Computed properties of In2B4N3P3 (Cm)

In2B4N3P3 was modelled from Ga2B4N3P3 (Cm; itself made from BP by substitution) by replacing Ga by In.

How was it computed?
PBEsol: plane-wave DFT (VASP), gave the structure

Computing times, on virtual CPUs of a shared server
Method | k-points | One run
PBEsol (VASP) | 10×10×4 | 3.3 min on 4 CPUs
r2SCAN (VASP) | 10×10×4 | 5.9 min on 8 CPUs
One run is the wall time to compute the 12-atom cell from scratch, at fixed geometry with those k-points, plus any analysis of its bands, orbitals and charges, which differs between methods.

An atom moved by 1.2 Å as the cell relaxed, so its bonds may not be those that it was built with. The cell's proportions changed by 49% as it relaxed. A machine-learned potential finds that this structure, once disturbed, distorts and gains at least 12 meV per atom. The density of states is a broadened average over interpolated bands, and can be 20% or more from the value at the Fermi level itself. The formation energy's elemental references include orthorhombic P.

What does the calculation predict?
Property | PBEsol
Formation energy (eV/atom) | −0.130
Volume per atom (Å³) | 11.69
Density of states within 0.4 eV of E_F (states/eV per atom) | 0.17

It has no band gap in PBEsol. The machine-learned potential SevenNet-l3i5 has no result, as it relaxes the parent to another structure.

Where are the atoms?
data_In2B4N3P3
_symmetry_space_group_name_H-M 'Cm'
_symmetry_Int_Tables_number 8
_cell_length_a 11.972
_cell_length_b 2.876
_cell_length_c 8.201
_cell_angle_alpha 90
_cell_angle_beta 96.33
_cell_angle_gamma 90
loop_
_atom_site_label
_atom_site_fract_x
_atom_site_fract_y
_atom_site_fract_z
B1 0.7738 0 0.9837
B2 0.1286 0 0.7736
B3 0.3504 0 0.7442
B4 0.5161 0 0.0756
N1 0.2572 0 0.8761
N2 0.8442 0 0.656
N3 0.1128 0 0.5954
P1 0.9243 0 0.1213
P2 0.5226 0 0.8478
P3 0.6698 0 0.1604
In1 0.7019 0 0.4683
In2 0.9483 0 0.4475